Relaxed structures: FeCo2Ga

Biaxial strain was applied to FeCo2Ga in the (001) plane. Positive strain is tensile. The atoms and the rest of the lattice relaxed, so that the only stress is the imposed one.

FeCo2Ga (Cmmm), spin-polarized, relaxed in r2SCAN (GPAW):
{"group": "Cmmm", "cell": {"a": 5.652, "b": 11.409, "c": 2.877}, "sites": [["Co", "4f", 0.25, 0.25, 0.5], ["Co", "4h", 0.2408, 0.5, 0.5], ["Fe", "4i", 0, 0.3751, 0], ["Ga", "4i", 0, 0.1264, 0]]}

FeCo2Ga (Cmmm), +1% biaxial strain in the (001) plane, spin-polarized, relaxed in PBEsol (GPAW):
{"group": "Cmmm", "cell": {"a": 5.671, "b": 11.431, "c": 2.833}, "sites": [["Co", "4f", 0.25, 0.25, 0.5], ["Co", "4h", 0.239, 0.5, 0.5], ["Fe", "4i", 0, 0.3748, 0], ["Ga", "4i", 0, 0.1264, 0]]}

FeCo2Ga (Cmmm), +2% biaxial strain in the (001) plane, spin-polarized, relaxed in PBEsol (GPAW):
{"group": "Cmmm", "cell": {"a": 5.728, "b": 11.544, "c": 2.8}, "sites": [["Co", "4f", 0.25, 0.25, 0.5], ["Co", "4h", 0.2384, 0.5, 0.5], ["Fe", "4i", 0, 0.3747, 0], ["Ga", "4i", 0, 0.1263, 0]]}

FeCo2Ga (Cmmm), +3% biaxial strain in the (001) plane, spin-polarized, relaxed in PBEsol (GPAW):
{"group": "Cmmm", "cell": {"a": 5.784, "b": 11.657, "c": 2.77}, "sites": [["Co", "4f", 0.25, 0.25, 0.5], ["Co", "4h", 0.2378, 0.5, 0.5], ["Fe", "4i", 0, 0.3747, 0], ["Ga", "4i", 0, 0.1262, 0]]}

FeCo2Ga (Cmmm), +3% biaxial strain in the (001) plane, spin-polarized, relaxed in r2SCAN (GPAW):
{"group": "Cmmm", "cell": {"a": 5.824, "b": 11.753, "c": 2.791}, "sites": [["Co", "4f", 0.25, 0.25, 0.5], ["Co", "4h", 0.239, 0.5, 0.5], ["Fe", "4i", 0, 0.375, 0], ["Ga", "4i", 0, 0.126, 0]]}

FeCo2Ga (Cmmm), +3% biaxial strain in the (001) plane, other dimensions held, spin-polarized, relaxed in PBEsol (GPAW):
{"group": "Cmmm", "cell": {"a": 5.784, "b": 11.657, "c": 2.871}, "sites": [["Co", "4f", 0.25, 0.25, 0.5], ["Co", "4h", 0.2374, 0.5, 0.5], ["Fe", "4i", 0, 0.375, 0], ["Ga", "4i", 0, 0.1268, 0]]}
